Relaxed structures: Ga3AlN4

A uniaxial stress strained Ga3AlN4 along [111]. Positive strain is tensile. The atoms and the rest of the lattice relaxed, so that the only stress is the imposed one.

Ga3AlN4 (P-43m), relaxed in PBE (VASP):
{"group": "P-43m", "cell": {"a": 4.511}, "sites": [["Al", "1a", 0, 0, 0], ["Ga", "3c", 0, 0.5, 0.5], ["N", "4e", 0.2441, 0.2441, 0.2441]]}

Ga3AlN4 (P-43m), -1% uniaxial strain along [111], relaxed in PBE (VASP):
{"group": "R3m", "cell": {"a": 6.391, "c": 7.736}, "sites": [["Al", "3a", 0, 0, 0.9996], ["Ga", "9b", 0.1667, 0.3334, 0.3327], ["N", "3a", 0, 0, 0.2449], ["N", "9b", 0.1706, 0.3412, 0.5858]]}

Ga3AlN4 (P-43m), -0.5% uniaxial strain along [111], relaxed in PBE (VASP):
{"group": "R3m", "cell": {"a": 6.386, "c": 7.775}, "sites": [["Al", "3a", 0, 0, 0.9998], ["Ga", "9b", 0.1667, 0.3334, 0.333], ["N", "3a", 0, 0, 0.2445], ["N", "9b", 0.1706, 0.3412, 0.5855]]}

Ga3AlN4 (P-43m), +0.5% uniaxial strain along [111], relaxed in PBE (VASP):
{"group": "R3m", "cell": {"a": 6.375, "c": 7.853}, "sites": [["Al", "3a", 0, 0, 0.9998], ["Ga", "9b", 0.1667, 0.3334, 0.333], ["N", "3a", 0, 0, 0.7562], ["N", "9b", 0.0078, 0.5039, 0.7483]]}

Ga3AlN4 (P-43m), +1% uniaxial strain along [111], relaxed in PBE (VASP):
{"group": "R3m", "cell": {"a": 6.37, "c": 7.892}, "sites": [["Al", "3a", 0, 0, 0.9997], ["Ga", "9b", 0.1667, 0.3334, 0.3328], ["N", "3a", 0, 0, 0.7565], ["N", "9b", 0.0077, 0.5039, 0.7485]]}

Ga3AlN4 (P-43m), +1% uniaxial strain along [111], other dimensions held, relaxed in PBE (VASP):
{"group": "R3m", "cell": {"a": 6.38, "c": 7.892}, "sites": [["Al", "3a", 0, 0, 0.9997], ["Ga", "9b", 0.1667, 0.3334, 0.3329], ["N", "3a", 0, 0, 0.7564], ["N", "9b", 0.0078, 0.5039, 0.7484]]}
